Relaxed structures: ZrSiC2

One point defect at a time was put into ZrSiC2: Si vacancy; Si interstitial; O interstitial. The perfect cell has 64 atoms. Its lattice was held, and the atoms relaxed.

ZrSiC2 (R3m), relaxed in r2SCAN+D3(BJ):
{"group": "R3m", "cell": {"a": 3.295, "c": 16.854}, "sites": [["C", "3a", 0, 0, 0.0094], ["C", "3a", 0, 0, 0.4882], ["Si", "3a", 0, 0, 0.3764], ["Zr", "3a", 0, 0, 0.876]]}

A neutral Si vacancy in ZrSiC2 (R3m), 64-atom cell, relaxed in r2SCAN:
{"group": "R3m", "cell": {"a": 13.233, "c": 16.899}, "sites": [["C", "3a", 0, 0, 0.2511], ["C", "3a", 0, 0, 0.74], ["C", "9b", 0.0005, 0.5003, 0.2632], ["C", "9b", 0.0005, 0.5003, 0.7409], ["C", "9b", 0.0834, 0.1669, 0.9282], ["C", "9b", 0.1072, 0.2145, 0.4147], ["C", "9b", 0.1667, 0.0833, 0.0739], ["C", "9b", 0.1673, 0.0837, 0.5946], ["C", "18c", 0.0039, 0.2492, 0.7401], ["C", "18c", 0.0809, 0.414, 0.9281], ["Si", "9b", 0.0827, 0.1654, 0.0404], ["Si", "9b", 0.1647, 0.0824, 0.706], ["Si", "9b", 0.1679, 0.3357, 0.7071], ["Si", "18c", 0.0015, 0.2582, 0.3719], ["Zr", "3a", 0, 0, 0.8743], ["Zr", "9b", 0.0005, 0.5002, 0.8743], ["Zr", "9b", 0.0841, 0.1683, 0.5416], ["Zr", "9b", 0.1666, 0.0833, 0.2086], ["Zr", "18c", 0.0842, 0.4164, 0.54]]}

A neutral Si vacancy in ZrSiC2 (R3m), 64-atom cell, relaxed in PBEsol:
{"group": "R3m", "cell": {"a": 13.14, "c": 16.875}, "sites": [["C", "3a", 0, 0, 0.2523], ["C", "3a", 0, 0, 0.7401], ["C", "9b", 0.0004, 0.5002, 0.2635], ["C", "9b", 0.0006, 0.5003, 0.7407], ["C", "9b", 0.0835, 0.1671, 0.9282], ["C", "9b", 0.107, 0.214, 0.4153], ["C", "9b", 0.1663, 0.0832, 0.074], ["C", "9b", 0.1676, 0.0838, 0.5949], ["C", "18c", 0.0039, 0.2494, 0.7401], ["C", "18c", 0.081, 0.4142, 0.928], ["Si", "9b", 0.0827, 0.1653, 0.0407], ["Si", "9b", 0.1651, 0.0825, 0.7066], ["Si", "9b", 0.168, 0.3359, 0.7076], ["Si", "18c", 0.0009, 0.2576, 0.3723], ["Zr", "3a", 0, 0, 0.8737], ["Zr", "9b", 0.0005, 0.5003, 0.8735], ["Zr", "9b", 0.0841, 0.1683, 0.5412], ["Zr", "9b", 0.1668, 0.0834, 0.2078], ["Zr", "18c", 0.0843, 0.4162, 0.5392]]}

A neutral Si vacancy in ZrSiC2 (R3m), 64-atom cell, relaxed in r2SCAN+D3(BJ):
{"group": "R3m", "cell": {"a": 13.18, "c": 16.854}, "sites": [["C", "3a", 0, 0, 0.2527], ["C", "3a", 0, 0, 0.7399], ["C", "9b", 0.0004, 0.5002, 0.7407], ["C", "9b", 0.0005, 0.5003, 0.2633], ["C", "9b", 0.0834, 0.1668, 0.9284], ["C", "9b", 0.1067, 0.2134, 0.4144], ["C", "9b", 0.1666, 0.0833, 0.0741], ["C", "9b", 0.1673, 0.0837, 0.5947], ["C", "18c", 0.0038, 0.2492, 0.74], ["C", "18c", 0.0809, 0.414, 0.9281], ["Si", "9b", 0.0827, 0.1654, 0.0405], ["Si", "9b", 0.1648, 0.0824, 0.7061], ["Si", "9b", 0.1679, 0.3358, 0.7072], ["Si", "18c", 0.0012, 0.2578, 0.3719], ["Zr", "3a", 0, 0, 0.8741], ["Zr", "9b", 0.0004, 0.5002, 0.874], ["Zr", "9b", 0.0841, 0.1682, 0.5413], ["Zr", "9b", 0.1664, 0.0832, 0.2087], ["Zr", "18c", 0.0843, 0.4165, 0.5398]]}

A neutral Si interstitial in ZrSiC2 (R3m), 64-atom cell, relaxed in r2SCAN:
{"group": "R3m", "cell": {"a": 13.233, "c": 16.899}, "sites": [["C", "3a", 0, 0, 0.0059], ["C", "3a", 0, 0, 0.4885], ["C", "9b", 0.0822, 0.1644, 0.1499], ["C", "9b", 0.0825, 0.1649, 0.6775], ["C", "9b", 0.152, 0.076, 0.3493], ["C", "9b", 0.1668, 0.3337, 0.8215], ["C", "9b", 0.167, 0.0835, 0.8223], ["C", "9b", 0.1673, 0.3346, 0.3444], ["C", "18c", 0.0028, 0.252, 0.0086], ["C", "18c", 0.0806, 0.4124, 0.1566], ["Si", "3a", 0, 0, 0.1176], ["Si", "3a", 0, 0, 0.3808], ["Si", "9b", 0.0834, 0.1669, 0.7889], ["Si", "9b", 0.167, 0.3339, 0.4554], ["Si", "9b", 0.1832, 0.0916, 0.4611], ["Si", "18c", 0.086, 0.417, 0.7872], ["Zr", "3a", 0, 0, 0.6226], ["Zr", "9b", 0.0892, 0.1783, 0.28], ["Zr", "9b", 0.1673, 0.0837, 0.9548], ["Zr", "9b", 0.1719, 0.3437, 0.9572], ["Zr", "18c", 0.0005, 0.25, 0.6242]]}

A neutral Si interstitial in ZrSiC2 (R3m), 64-atom cell, relaxed in PBEsol:
{"group": "R3m", "cell": {"a": 13.14, "c": 16.875}, "sites": [["C", "3a", 0, 0, 0.0056], ["C", "3a", 0, 0, 0.488], ["C", "9b", 0.0823, 0.1646, 0.1497], ["C", "9b", 0.0823, 0.1646, 0.6776], ["C", "9b", 0.1534, 0.0767, 0.3489], ["C", "9b", 0.1667, 0.3334, 0.8218], ["C", "9b", 0.1669, 0.3338, 0.3443], ["C", "9b", 0.1669, 0.0835, 0.8221], ["C", "18c", 0.0028, 0.2519, 0.0087], ["C", "18c", 0.08, 0.4125, 0.1568], ["Si", "3a", 0, 0, 0.1178], ["Si", "3a", 0, 0, 0.3801], ["Si", "9b", 0.0833, 0.1666, 0.7894], ["Si", "9b", 0.1669, 0.3338, 0.4561], ["Si", "9b", 0.183, 0.0915, 0.4621], ["Si", "18c", 0.0859, 0.4167, 0.7877], ["Zr", "3a", 0, 0, 0.6215], ["Zr", "9b", 0.0886, 0.1772, 0.2794], ["Zr", "9b", 0.1676, 0.0838, 0.954], ["Zr", "9b", 0.1715, 0.3431, 0.9567], ["Zr", "18c", 0.0004, 0.2498, 0.6239]]}

A neutral Si interstitial in ZrSiC2 (R3m), 64-atom cell, relaxed in r2SCAN+D3(BJ):
{"group": "R3m", "cell": {"a": 13.18, "c": 16.854}, "sites": [["C", "3a", 0, 0, 0.0059], ["C", "3a", 0, 0, 0.4885], ["C", "9b", 0.0822, 0.1644, 0.1497], ["C", "9b", 0.0824, 0.1649, 0.6777], ["C", "9b", 0.1522, 0.0761, 0.3493], ["C", "9b", 0.1668, 0.3336, 0.8214], ["C", "9b", 0.167, 0.0835, 0.8223], ["C", "9b", 0.1672, 0.3345, 0.3445], ["C", "18c", 0.0029, 0.252, 0.0087], ["C", "18c", 0.0805, 0.4124, 0.1565], ["Si", "3a", 0, 0, 0.1176], ["Si", "3a", 0, 0, 0.3808], ["Si", "9b", 0.0834, 0.1668, 0.7891], ["Si", "9b", 0.167, 0.3339, 0.4556], ["Si", "9b", 0.1831, 0.0915, 0.4612], ["Si", "18c", 0.086, 0.4169, 0.7873], ["Zr", "3a", 0, 0, 0.6225], ["Zr", "9b", 0.0892, 0.1783, 0.2797], ["Zr", "9b", 0.1674, 0.0837, 0.9546], ["Zr", "9b", 0.1719, 0.3438, 0.9569], ["Zr", "18c", 0.0005, 0.2499, 0.6241]]}

A neutral O interstitial in ZrSiC2 (R3m), 64-atom cell, relaxed in r2SCAN:
65
Lattice="5.6331 0 7.6403 5.6331 6.6167 -3.8202 -5.6331 6.6167 3.8202" pbc="T T T"
C 5.438 6.6 -3.632
C 2.974 6.636 -1.854
Si 4.869 6.596 -1.799
C 5.447 4.971 -0.914
C 5.447 8.271 -0.868
Zr 2.058 3.322 -0.003
Zr 2.077 6.633 0.053
Zr 2.077 9.909 0.053
C -0.195 3.325 0.188
Si 4.874 4.965 0.941
C 2.979 4.962 0.974
C 3.007 8.271 1.037
Si 4.898 8.271 1.019
C 5.433 3.337 1.806
C -2.614 6.572 1.922
Si -0.736 6.596 1.917
C 5.48 6.604 1.946
Zr 7.755 6.63 1.911
Si -0.736 9.945 1.917
C 5.48 9.938 1.946
C -2.614 9.97 1.922
C -2.659 3.289 1.966
Si -0.764 3.329 2.021
Zr 2.067 1.654 2.845
C -0.171 8.271 2.836
C -0.186 4.954 2.906
Zr 2.066 4.967 2.886
Zr 2.091 8.271 2.928
Zr 2.066 11.575 2.886
Si 4.883 3.348 3.652
C 2.999 3.303 3.797
Zr -3.575 6.603 3.817
Si 4.889 6.602 3.842
Si 4.889 9.94 3.842
C 2.997 6.599 3.874
C 2.997 9.943 3.874
C -2.659 8.271 4.74
Si -0.765 8.271 4.714
C 5.469 4.915 4.777
C -2.654 4.963 4.794
Si -0.759 4.96 4.761
Zr 7.717 4.988 4.795
C 5.465 8.271 4.785
Zr 7.7 8.271 4.808
C 5.469 11.627 4.777
C -0.201 6.588 5.627
O 5.843 1.654 5.695
Zr 2.122 3.295 5.731
Zr 2.063 6.622 5.778
Zr 2.063 9.92 5.778
C 3.057 1.654 6.725
C 2.998 4.946 6.698
Si 4.882 4.937 6.725
C 3.042 8.271 6.665
Si 4.905 8.271 6.687
C 2.998 11.596 6.698
Si 4.882 11.605 6.725
Si 4.863 1.654 7.096
Si -0.75 6.578 7.473
C -2.634 6.622 7.618
C 5.469 6.594 7.647
C 5.469 9.948 7.647
C -0.039 8.271 8.062
Zr 2.084 4.937 8.616
Zr 2.182 8.271 8.616

A neutral O interstitial in ZrSiC2 (R3m), 64-atom cell, relaxed in PBEsol:
65
Lattice="5.625 0 7.5864 5.625 6.57 -3.7932 -5.625 6.57 3.7932" pbc="T T T"
C 5.43 6.545 -3.611
C 2.973 6.592 -1.843
Si 4.869 6.551 -1.783
C 5.443 4.934 -0.909
C 5.44 8.212 -0.863
Zr 2.045 3.301 -0.004
Zr 2.065 6.588 0.053
Zr 2.065 9.837 0.053
C -0.195 3.31 0.182
Si 4.873 4.935 0.935
C 2.976 4.929 0.966
C 3.006 8.212 1.033
Si 4.899 8.212 1.016
C 5.424 3.311 1.788
C -2.603 6.519 1.912
Si -0.722 6.549 1.901
C 5.472 6.555 1.934
Zr 7.731 6.583 1.895
C -2.603 9.906 1.912
Si -0.722 9.876 1.901
C 5.472 9.87 1.934
C -2.652 3.263 1.951
Si -0.756 3.304 2.01
Zr 2.054 1.642 2.823
C -0.168 8.212 2.812
C -0.182 4.921 2.884
Zr 2.054 4.933 2.865
Zr 2.079 8.212 2.912
Zr 2.054 11.492 2.865
Si 4.882 3.33 3.626
C 2.994 3.28 3.769
Zr -3.58 6.554 3.789
Si 4.888 6.555 3.819
Si 4.888 9.87 3.819
C 2.993 6.551 3.852
C 2.993 9.873 3.852
Si -0.752 4.92 4.728
C 5.459 4.88 4.746
C -2.656 8.212 4.703
Si -0.756 8.212 4.68
C 5.459 11.545 4.746
C -2.649 4.926 4.759
Zr 7.696 4.955 4.762
C 5.456 8.212 4.75
Zr 7.677 8.212 4.771
O 5.845 1.642 5.649
C -0.201 6.544 5.581
Zr 2.106 3.272 5.688
Zr 2.046 6.576 5.742
Zr 2.046 9.849 5.742
C 3.041 8.212 6.616
Si 4.909 8.212 6.642
C 3.048 1.642 6.673
C 2.993 4.911 6.651
Si 4.883 4.901 6.674
C 2.993 11.514 6.651
Si 4.883 11.524 6.674
Si 4.853 1.642 7.057
Si -0.743 6.525 7.419
C 5.463 6.547 7.59
C -2.63 6.575 7.562
C 5.463 9.878 7.59
C -0.036 8.212 8.015
Zr 2.071 4.9 8.555
Zr 2.185 8.212 8.558

A neutral O interstitial in ZrSiC2 (R3m), 64-atom cell, relaxed in r2SCAN+D3(BJ):
65
Lattice="5.618 0 7.6097 5.618 6.5902 -3.8049 -5.618 6.5902 3.8049" pbc="T T T"
C 5.421 6.572 -3.617
C 2.968 6.611 -1.845
Si 4.857 6.569 -1.79
C 5.432 4.95 -0.91
C 5.431 8.238 -0.863
Zr 2.049 3.31 -0.005
Zr 2.069 6.607 0.054
Zr 2.069 9.868 0.054
C -0.197 3.314 0.188
Si 4.861 4.946 0.938
C 2.972 4.942 0.97
C 3.002 8.238 1.036
Si 4.886 8.238 1.017
C 5.416 3.322 1.798
C -2.603 6.543 1.913
Si -0.731 6.569 1.908
C 5.464 6.576 1.939
Zr 7.731 6.605 1.901
C -2.603 9.933 1.913
Si -0.731 9.906 1.908
C 5.464 9.899 1.939
C -2.65 3.275 1.959
Si -0.761 3.316 2.015
Zr 2.058 1.648 2.831
C -0.171 8.238 2.823
C -0.186 4.935 2.895
Zr 2.058 4.947 2.874
Zr 2.083 8.238 2.92
Zr 2.058 11.529 2.874
Si 4.871 3.335 3.639
C 2.993 3.288 3.781
Zr -3.569 6.576 3.799
Si 4.877 6.575 3.828
Si 4.877 9.901 3.828
C 2.991 6.571 3.86
C 2.991 9.905 3.86
Si -0.757 4.939 4.743
C -2.652 8.238 4.717
Si -0.762 8.238 4.694
C -2.646 4.943 4.774
C 5.452 4.894 4.76
Zr 7.694 4.97 4.776
C 5.45 8.238 4.765
Zr 7.677 8.238 4.787
C 5.452 11.582 4.76
C -0.202 6.563 5.603
O 5.834 1.648 5.676
Zr 2.113 3.281 5.706
Zr 2.054 6.595 5.756
Zr 2.054 9.88 5.756
C 3.037 8.238 6.635
C 3.051 1.648 6.696
C 2.991 4.925 6.671
Si 4.87 4.916 6.698
Si 4.895 8.238 6.66
C 2.991 11.551 6.671
Si 4.87 11.56 6.698
Si 4.851 1.648 7.069
Si -0.747 6.55 7.444
C -2.625 6.597 7.586
C 5.453 6.567 7.615
C 5.453 9.909 7.615
C -0.035 8.238 8.03
Zr 2.076 4.916 8.581
Zr 2.181 8.238 8.58
